Relaxed structures from a DFT study of interstitial W in ZnSe (F-43m)

They can include metastable forms and reference structures, such as a clean host or a free molecule. Learned potentials proposed many of the starting structures, and made any amorphous part.

A periodic cell (Se27WZn27, charge +2, net moment 2 μB), relaxed in r2SCAN:
55
Lattice="-8.4998 0 8.4998 0 8.4998 8.4998 -8.4998 8.4998 0" pbc="T T T"
Zn -8.282 5.775 2.888
Se -4.257 4.226 4.197
Se -9.893 9.869 4.179
Se -7.014 7.143 4.307
Zn -2.881 2.729 5.529
Zn -5.661 5.604 5.638
Zn -8.53 8.524 5.667
Se -7.076 4.202 7.031
Se -9.892 7.029 7.027
Se -4.315 7.119 7.001
Se -12.744 9.857 7.016
Se -9.957 12.744 6.952
Se -7.119 9.94 7.119
Zn -2.932 5.742 8.32
Zn -5.67 2.768 8.412
Zn -8.496 5.618 8.449
Zn -11.38 8.378 8.387
Zn -5.679 8.498 8.501
W -8.672 11.4 8.593
Se -9.903 4.207 9.861
Se -12.756 7.023 9.876
Se -7.078 7.032 9.854
Se -10.017 9.798 9.938
Se -15.573 9.869 9.851
Se -4.203 9.865 9.857
Se -12.752 12.707 9.87
Se -7 12.743 9.878
Se -9.89 15.533 9.871
Zn -10.051 12.891 10.09
Zn -8.494 2.797 11.252
Zn -11.322 5.612 11.265
Zn -5.671 5.656 11.29
Zn -8.458 8.39 11.317
Zn -14.167 8.479 11.251
Zn -5.587 11.233 11.306
Zn -11.332 16.959 11.303
Zn -11.501 11.188 11.438
Se -9.931 7.023 12.701
Se -7.073 9.86 12.674
Se -15.564 12.687 12.671
Se -9.898 12.712 12.696
Se -12.742 15.539 12.692
Se -12.83 9.812 12.802
Zn -8.423 5.658 14.029
Zn -11.288 8.465 14.135
Zn -5.664 8.458 14.098
Zn -8.452 11.263 14.118
Zn -11.33 14.163 14.108
Zn -14.187 11.346 14.152
Se -9.887 9.868 15.529
Se -12.696 12.693 15.515
Se -15.563 15.518 15.511
Zn -8.447 8.467 16.904
Zn -11.292 11.296 16.947
Zn -14.076 14.154 16.862

A periodic cell (Se27WZn27, charge +3, net moment 3 μB), relaxed in HSE06:
55
Lattice="-8.4998 0 8.4998 0 8.4998 8.4998 -8.4998 8.4998 0" pbc="T T T"
Zn -2.786 2.782 0.025
Zn -5.705 5.701 0.039
Zn -8.49 8.491 0.012
Zn -8.463 5.702 2.796
Zn -11.275 8.51 2.799
Zn -5.698 8.471 2.804
Zn -8.502 11.279 2.808
Zn -5.642 2.833 2.86
Zn -2.835 5.64 2.86
Se -4.239 4.23 4.264
Se -7.061 7.054 4.264
Se -9.913 9.906 4.267
Zn -8.489 8.484 5.607
Zn -8.479 2.782 5.715
Zn -2.836 2.834 5.666
Zn -5.643 5.64 5.666
Zn -14.203 8.511 5.726
Zn -2.784 8.475 5.718
Zn -8.514 14.2 5.728
Zn -11.146 5.835 5.856
Zn -5.836 11.142 5.861
Se -7.062 4.227 7.085
Se -4.237 7.054 7.085
Se -12.736 9.906 7.088
Se -9.913 12.726 7.088
Se -9.809 7.148 7.194
Se -7.155 9.8 7.185
Zn -8.489 5.566 8.513
Zn -11.398 8.484 8.513
Zn -5.578 8.484 8.513
Zn -14.194 11.28 8.498
Zn -8.489 11.384 8.512
Zn -11.274 14.2 8.488
Se -7.167 7.151 9.832
Se -9.818 9.801 9.844
Se -9.915 4.227 9.941
Se -12.738 7.053 9.942
Se -15.577 9.893 9.924
Se -4.239 9.907 9.939
Se -7.063 12.726 9.94
Se -9.898 15.572 9.923
Se -12.726 12.728 10.032
Zn -5.833 5.834 11.171
Zn -11.142 11.142 11.164
Zn -8.489 8.484 11.421
Se -9.916 7.054 12.764
Se -7.064 9.907 12.762
Se -12.739 9.997 12.762
Se -15.469 12.727 12.776
W -12.738 12.733 12.762
Se -10.007 12.731 12.751
Se -12.737 15.461 12.765
Se -12.75 12.731 15.496
Se -9.901 9.894 15.601
Se -15.579 15.571 15.604

A periodic cell (Se27WZn27, charge +2, net moment 2 μB), relaxed in HSE06:
55
Lattice="-8.4998 0 8.4998 0 8.4998 8.4998 -8.4998 8.4998 0" pbc="T T T"
Zn -2.793 0.038 2.798
Zn -0.01 2.802 2.811
Zn -5.663 2.855 2.839
Zn -2.846 5.663 2.839
Se -7.077 7.072 4.243
Se -4.25 4.247 4.253
Se -9.917 9.92 4.264
Zn -8.502 8.488 5.616
Zn -5.704 0.038 5.706
Zn -2.841 2.851 5.662
Zn -5.662 5.663 5.657
Zn -0.017 5.7 5.703
Zn -11.198 5.874 5.799
Zn -5.871 11.174 5.834
Se -7.076 4.232 7.067
Se -4.241 7.072 7.069
Se -12.741 9.921 7.085
Se -9.917 12.74 7.086
Se -9.819 7.126 7.184
Se -7.15 9.796 7.187
Zn -8.503 0.005 8.498
Zn -5.691 2.805 8.496
Zn -8.481 5.575 8.521
Zn -2.798 5.699 8.489
Zn -11.39 8.487 8.498
Zn -5.591 8.471 8.527
Zn -8.495 11.378 8.505
Se -9.815 9.794 9.846
Se -9.935 4.232 9.926
Se -12.761 7.072 9.925
Se -7.12 7.099 9.879
Se -15.593 9.912 9.91
Se -4.249 9.933 9.92
Se -7.081 12.755 9.921
Se -9.917 15.593 9.911
Se -12.699 12.703 9.964
Zn -11.162 11.169 11.132
Zn -5.76 5.813 11.256
Zn -14.19 8.52 11.314
Zn -8.511 14.198 11.307
Zn -8.475 8.471 11.406
Se -12.754 10.032 12.745
Se -10.031 12.737 12.731
W -12.773 12.771 12.728
Se -9.933 7.073 12.758
Se -7.083 9.933 12.75
Se -15.547 12.703 12.8
Se -12.713 15.582 12.787
Zn -11.32 8.524 14.179
Zn -8.522 11.317 14.179
Se -12.768 12.739 15.47
Se -9.915 9.91 15.586
Se -15.591 15.593 15.583
Zn -11.321 11.318 16.979
Zn -14.197 14.198 16.99

A periodic cell (Se27WZn27, charge +1, net moment 1 μB), relaxed in HSE06:
55
Lattice="-8.4998 0 8.4998 0 8.4998 8.4998 -8.4998 8.4998 0" pbc="T T T"
Zn -2.806 0.027 2.812
Zn -5.666 2.846 2.835
Zn -2.844 5.679 2.844
Se -7.069 7.077 4.227
Se -4.25 4.246 4.253
Se -9.914 9.923 4.258
Zn -8.524 8.46 5.61
Zn -5.692 0.027 5.694
Zn -2.835 2.846 5.667
Zn -5.658 5.68 5.659
Zn -11.248 5.773 5.745
Zn -8.495 14.181 5.71
Zn -5.862 11.211 5.863
Se -7.065 4.24 7.069
Se -9.878 7.071 7.126
Se -4.222 7.076 7.073
Se -12.746 9.924 7.087
Se -9.908 12.733 7.094
Se -7.158 9.766 7.167
Zn -8.502 0.038 8.499
Zn -8.499 5.589 8.503
Zn -11.396 8.46 8.478
Zn -5.601 8.46 8.528
Zn -14.161 11.338 8.515
Zn -8.5 11.333 8.502
Zn -11.29 14.181 8.508
Zn -5.712 14.184 8.494
Se -9.838 9.767 9.843
Se -9.932 4.24 9.936
Se -12.777 7.077 9.932
Se -7.119 7.073 9.882
Se -15.586 9.941 9.916
Se -4.25 9.925 9.919
Se -7.091 12.735 9.911
Se -9.905 15.609 9.907
Se -12.676 12.711 9.956
Zn -11.137 11.212 11.142
Zn -5.751 5.768 11.259
Zn -14.172 8.56 11.332
Zn -16.988 11.337 11.341
Zn -8.505 14.185 11.292
Zn -8.475 8.46 11.397
Se -7.083 9.924 12.75
Se -9.95 12.714 12.677
Se -9.929 7.076 12.778
Se -12.751 10.062 12.751
Se -15.548 12.71 12.826
W -12.749 12.799 12.752
Se -12.749 15.623 12.752
Zn -11.331 8.561 14.169
Zn -8.513 11.34 14.161
Se -12.826 12.714 15.548
Se -9.916 9.943 15.585
Se -15.596 15.609 15.595
Zn -11.34 11.342 16.987

A periodic cell (Se27WZn27), relaxed in HSE06:
55
Lattice="-8.4998 0 8.4998 0 8.4998 8.4998 -8.4998 8.4998 0" pbc="T T T"
Zn -5.67 2.837 2.833
Zn -11.327 8.492 2.834
Se -7.08 7.072 4.236
Se -4.249 4.245 4.252
Se -9.917 9.914 4.253
Zn -8.504 8.486 5.63
Zn -2.832 2.837 5.67
Zn -5.667 5.673 5.667
Zn -14.17 8.493 5.675
Zn -8.484 14.171 5.692
Zn -11.254 5.755 5.75
Zn -5.768 11.236 5.772
Se -7.072 4.228 7.075
Se -9.875 7.093 7.127
Se -4.233 7.071 7.081
Se -7.122 9.844 7.131
Se -12.75 9.914 7.084
Se -9.913 12.743 7.088
Zn -8.505 0.032 8.498
Zn -8.497 5.609 8.504
Zn -11.373 8.486 8.497
Zn -5.622 8.485 8.509
Zn -14.15 11.335 8.522
Zn -8.498 11.352 8.502
Zn -11.309 14.17 8.517
Zn -5.694 14.176 8.487
Se -9.925 4.229 9.931
Se -12.765 7.073 9.923
Se -7.117 7.095 9.883
Se -9.87 9.844 9.877
Se -15.583 9.926 9.919
Se -4.245 9.915 9.924
Se -12.714 12.746 9.922
Se -7.086 12.746 9.918
Se -9.908 15.602 9.908
Zn -11.232 11.236 11.229
Zn -11.334 5.674 11.335
Zn -5.743 5.756 11.26
Zn -14.172 8.525 11.33
Zn -8.518 14.175 11.311
Zn -8.492 8.486 11.377
Zn -16.977 11.336 11.354
Se -12.752 9.93 12.746
Se -9.925 12.752 12.714
Se -9.919 7.071 12.768
Se -7.079 9.915 12.757
Se -15.577 12.747 12.788
W -12.752 12.771 12.751
Se -12.746 15.595 12.757
Zn -8.524 11.34 14.149
Zn -11.333 8.525 14.166
Se -9.923 9.93 15.58
Se -12.788 12.754 15.582
Se -15.595 15.603 15.595
Zn -11.351 11.34 16.98

A periodic cell (Se27WZn27, charge +4, net moment 2 μB), relaxed in HSE06:
55
Lattice="-8.4998 0 8.4998 0 8.4998 8.4998 -8.4998 8.4998 0" pbc="T T T"
Zn -2.769 2.774 0.031
Zn -8.488 8.5 0.013
Zn -5.712 5.708 0.058
Zn -2.7 0.109 2.73
Zn -8.439 5.71 2.792
Zn -5.697 8.461 2.805
Zn -8.513 11.273 2.793
Zn -5.637 2.849 2.863
Zn -2.837 5.632 2.862
Se -4.238 4.232 4.264
Se -7.053 7.052 4.27
Se -9.901 9.917 4.286
Zn -8.478 8.476 5.606
Zn -8.47 2.776 5.729
Zn -2.84 2.849 5.664
Zn -5.64 5.633 5.665
Zn -0.037 5.71 5.734
Zn -2.782 8.466 5.719
Zn -5.779 0.111 5.795
Zn -5.839 11.119 5.848
Zn -11.082 5.784 5.899
Se -7.062 4.231 7.087
Se -4.24 7.05 7.081
Se -12.721 9.916 7.098
Se -9.913 12.723 7.091
Se -9.802 7.16 7.205
Se -7.156 9.798 7.188
Zn -8.491 5.564 8.511
Zn -2.765 5.71 8.469
Zn -11.404 8.476 8.523
Zn -5.573 8.477 8.503
Zn -14.214 11.271 8.489
Zn -8.489 11.387 8.513
Se -7.179 7.164 9.818
Se -9.819 9.798 9.841
Se -9.916 4.231 9.939
Se -12.735 7.048 9.947
Se -15.574 9.888 9.93
Se -4.255 9.917 9.929
Se -7.063 12.723 9.938
Se -9.898 15.562 9.927
Se -12.709 12.709 10.062
Zn -5.902 5.782 11.122
Zn -11.135 11.121 11.181
Zn -8.501 8.476 11.421
Se -7.077 9.918 12.741
Se -10.015 12.72 12.733
Se -9.923 7.052 12.759
Se -12.738 10.027 12.763
Se -15.46 12.715 12.794
W -12.741 12.813 12.76
Se -12.737 15.352 12.764
Se -12.767 12.713 15.466
Se -9.901 9.888 15.598
Se -15.575 15.561 15.602

A periodic cell (Se27WZn27, charge +4, net moment 2 μB), relaxed in DD-RSH-CAM:
55
Lattice="-8.4998 0 8.4998 0 8.4998 8.4998 -8.4998 8.4998 0" pbc="T T T"
Zn -2.774 2.778 0.027
Zn -8.488 8.497 0.013
Zn -5.706 5.701 0.053
Zn -2.711 0.103 2.741
Zn -8.444 5.704 2.798
Zn -5.691 8.466 2.811
Zn -8.508 11.277 2.798
Zn -5.638 2.848 2.863
Zn -2.837 5.631 2.861
Se -4.238 4.232 4.264
Se -7.052 7.051 4.269
Se -9.902 9.919 4.286
Zn -8.478 8.475 5.602
Zn -8.474 2.78 5.724
Zn -2.839 2.848 5.664
Zn -5.64 5.632 5.666
Zn -0.031 5.704 5.729
Zn -2.787 8.471 5.714
Zn -5.768 0.104 5.785
Zn -11.072 5.799 5.912
Zn -5.854 11.106 5.864
Se -7.061 4.23 7.085
Se -4.239 7.049 7.079
Se -12.721 9.919 7.097
Se -9.913 12.725 7.09
Se -9.79 7.173 7.217
Se -7.169 9.786 7.201
Zn -8.491 5.559 8.511
Zn -2.771 5.703 8.474
Zn -11.409 8.475 8.523
Zn -5.568 8.476 8.504
Zn -14.208 11.275 8.493
Zn -8.488 11.39 8.513
Se -7.191 7.177 9.805
Se -9.807 9.786 9.827
Se -9.917 4.229 9.94
Se -12.736 7.048 9.948
Se -15.572 9.889 9.931
Se -4.255 9.919 9.93
Se -7.062 12.724 9.938
Se -9.903 15.56 9.931
Se -12.712 12.712 10.074
Zn -5.912 5.796 11.109
Zn -11.12 11.107 11.164
Zn -8.5 8.475 11.425
Se -7.076 9.92 12.74
Se -10.031 12.722 12.735
Se -9.924 7.052 12.76
Se -12.739 10.045 12.763
Se -15.445 12.718 12.791
W -12.741 12.809 12.76
Se -12.738 15.348 12.763
Se -12.765 12.716 15.454
Se -9.903 9.889 15.597
Se -15.571 15.56 15.597

A periodic cell (Se27WZn27, charge +3, net moment 3 μB), relaxed in DD-RSH-CAM:
55
Lattice="-8.4998 0 8.4998 0 8.4998 8.4998 -8.4998 8.4998 0" pbc="T T T"
Zn -2.791 2.786 0.021
Zn -5.701 5.696 0.034
Zn -8.49 8.491 0.012
Zn -8.468 5.696 2.801
Zn -11.28 8.505 2.805
Zn -5.694 8.474 2.808
Zn -8.498 11.283 2.813
Zn -5.643 2.832 2.86
Zn -2.835 5.639 2.86
Se -4.239 4.231 4.264
Se -7.06 7.053 4.263
Se -9.914 9.908 4.265
Zn -8.489 8.483 5.603
Zn -8.483 2.786 5.711
Zn -2.836 2.832 5.666
Zn -5.643 5.639 5.667
Zn -14.198 8.505 5.721
Zn -2.788 8.478 5.714
Zn -8.509 14.195 5.724
Zn -11.134 5.846 5.868
Zn -5.847 11.131 5.871
Se -7.061 4.226 7.084
Se -4.236 7.053 7.084
Se -12.737 9.908 7.087
Se -9.915 12.727 7.087
Se -9.797 7.159 7.206
Se -7.165 9.79 7.195
Zn -8.489 5.56 8.513
Zn -11.402 8.483 8.512
Zn -5.573 8.483 8.514
Zn -14.189 11.284 8.503
Zn -8.489 11.386 8.513
Zn -11.278 14.195 8.493
Se -7.179 7.162 9.82
Se -9.809 9.791 9.834
Se -9.917 4.226 9.943
Se -12.739 7.053 9.943
Se -15.576 9.895 9.925
Se -4.238 9.909 9.941
Se -7.062 12.727 9.941
Se -9.9 15.571 9.924
Se -12.727 12.73 10.044
Zn -5.846 5.846 11.159
Zn -11.131 11.131 11.153
Zn -8.489 8.483 11.425
Se -9.917 7.054 12.765
Se -7.063 9.909 12.763
Se -12.74 10.011 12.761
Se -15.457 12.729 12.776
W -12.739 12.734 12.762
Se -10.019 12.733 12.75
Se -12.737 15.45 12.765
Se -12.75 12.732 15.483
Se -9.902 9.896 15.6
Se -15.577 15.571 15.602

A periodic cell (Se27WZn27, charge +2, net moment 2 μB), relaxed in DD-RSH-CAM:
55
Lattice="-8.4998 0 8.4998 0 8.4998 8.4998 -8.4998 8.4998 0" pbc="T T T"
Zn -2.799 0.032 2.803
Zn -5.663 2.855 2.839
Zn -2.846 5.664 2.838
Zn -8.506 11.306 2.815
Se -7.077 7.072 4.241
Se -4.25 4.248 4.252
Se -9.918 9.922 4.264
Zn -8.501 8.488 5.613
Zn -5.699 0.032 5.7
Zn -2.841 2.85 5.662
Zn -5.663 5.663 5.657
Zn -0.014 5.697 5.699
Zn -11.183 5.878 5.813
Zn -5.876 11.164 5.841
Se -7.075 4.23 7.065
Se -4.24 7.072 7.067
Se -12.741 9.923 7.084
Se -9.917 12.741 7.085
Se -9.808 7.135 7.196
Se -7.156 9.789 7.194
Zn -8.503 0.004 8.498
Zn -8.48 5.568 8.522
Zn -2.802 5.696 8.492
Zn -11.394 8.487 8.499
Zn -5.587 8.47 8.527
Zn -14.187 11.309 8.5
Zn -8.495 11.379 8.505
Se -9.808 9.788 9.84
Se -9.938 4.231 9.927
Se -12.764 7.072 9.926
Se -7.13 7.107 9.868
Se -15.592 9.914 9.91
Se -4.249 9.935 9.921
Se -7.081 12.757 9.921
Se -9.918 15.594 9.912
Se -12.704 12.711 9.977
Zn -11.155 11.16 11.127
Zn -5.772 5.817 11.244
Zn -14.187 8.523 11.318
Zn -8.515 14.193 11.311
Zn -8.475 8.47 11.409
Se -12.754 10.043 12.745
Se -10.041 12.741 12.733
W -12.771 12.77 12.73
Se -9.935 7.073 12.759
Se -7.082 9.934 12.751
Se -15.533 12.71 12.795
Se -12.716 15.56 12.784
Zn -11.324 8.527 14.176
Zn -8.527 11.32 14.175
Se -12.767 12.742 15.459
Se -9.916 9.912 15.586
Se -15.59 15.593 15.581
Zn -11.325 11.321 16.975
Zn -14.193 14.193 16.986

A periodic cell (Se27WZn27, charge +1, net moment 1 μB), relaxed in DD-RSH-CAM:
55
Lattice="-8.4998 0 8.4998 0 8.4998 8.4998 -8.4998 8.4998 0" pbc="T T T"
Zn -2.811 0.021 2.817
Zn -5.667 2.846 2.835
Zn -2.844 5.68 2.844
Se -7.069 7.077 4.225
Se -4.25 4.247 4.253
Se -9.915 9.924 4.257
Zn -8.523 8.459 5.607
Zn -5.687 0.021 5.689
Zn -2.835 2.845 5.668
Zn -5.657 5.68 5.659
Zn -8.49 14.177 5.705
Zn -11.239 5.776 5.755
Zn -5.864 11.204 5.865
Se -7.064 4.24 7.068
Se -9.869 7.079 7.134
Se -4.219 7.076 7.072
Se -12.747 9.925 7.086
Se -9.907 12.734 7.094
Se -7.16 9.763 7.169
Zn -8.502 0.039 8.499
Zn -8.499 5.583 8.503
Zn -11.399 8.459 8.478
Zn -5.597 8.459 8.528
Zn -14.159 11.342 8.518
Zn -8.5 11.333 8.502
Zn -11.295 14.177 8.513
Zn -5.707 14.18 8.49
Se -9.836 9.763 9.84
Se -9.934 4.24 9.938
Se -12.78 7.077 9.933
Se -7.128 7.081 9.873
Se -15.586 9.943 9.916
Se -4.249 9.926 9.921
Se -7.091 12.736 9.91
Se -9.906 15.61 9.908
Se -12.686 12.718 9.97
Zn -11.136 11.206 11.14
Zn -5.761 5.772 11.248
Zn -14.169 8.563 11.334
Zn -16.985 11.34 11.344
Zn -8.51 14.181 11.296
Zn -8.475 8.459 11.401
Se -9.965 12.721 12.687
Se -9.93 7.076 12.78
Se -7.082 9.925 12.75
Se -12.751 10.068 12.751
Se -15.533 12.717 12.815
W -12.75 12.79 12.752
Se -12.75 15.598 12.752
Zn -11.333 8.563 14.166
Zn -8.515 11.343 14.159
Se -12.814 12.722 15.533
Se -9.916 9.945 15.585
Se -15.595 15.61 15.594
Zn -11.342 11.345 16.984

A periodic cell (Se27WZn27), relaxed in DD-RSH-CAM:
55
Lattice="-8.4998 0 8.4998 0 8.4998 8.4998 -8.4998 8.4998 0" pbc="T T T"
Zn -5.67 2.837 2.833
Se -7.08 7.072 4.235
Se -4.25 4.246 4.252
Se -9.919 9.915 4.251
Zn -8.504 8.486 5.627
Zn -5.667 5.673 5.667
Zn -11.331 11.337 5.67
Zn -8.478 14.167 5.688
Zn -11.246 5.76 5.758
Zn -5.773 11.229 5.777
Se -7.072 4.228 7.074
Se -9.868 7.1 7.134
Se -4.231 7.071 7.08
Se -7.125 9.84 7.135
Se -12.751 9.915 7.082
Se -9.913 12.744 7.088
Zn -8.505 0.034 8.498
Zn -8.497 5.603 8.504
Zn -11.376 8.486 8.497
Zn -5.619 8.485 8.509
Zn -14.147 11.338 8.527
Zn -8.498 11.353 8.502
Zn -11.314 14.167 8.523
Se -9.926 4.228 9.932
Se -12.767 7.073 9.923
Se -7.125 7.102 9.875
Se -9.867 9.84 9.873
Se -15.583 9.927 9.919
Se -4.244 9.916 9.926
Se -12.72 12.749 9.942
Se -7.086 12.748 9.918
Se -9.908 15.604 9.907
Zn -11.227 11.23 11.224
Zn -11.334 5.674 11.335
Zn -5.751 5.761 11.252
Zn -14.169 8.529 11.334
Zn -8.524 14.171 11.315
Zn -11.331 16.985 11.338
Zn -8.492 8.485 11.38
Zn -16.973 11.339 11.357
Se -12.753 9.95 12.746
Se -9.945 12.754 12.719
Se -9.919 7.071 12.769
Se -7.078 9.915 12.757
Se -15.557 12.75 12.783
W -12.752 12.767 12.751
Se -12.747 15.571 12.756
Zn -8.528 11.343 14.146
Zn -11.337 8.529 14.162
Zn -14.165 16.985 14.171
Se -9.923 9.931 15.579
Se -12.782 12.756 15.562
Se -15.596 15.604 15.595
Zn -11.355 11.343 16.976
Zn -14.189 14.172 16.981
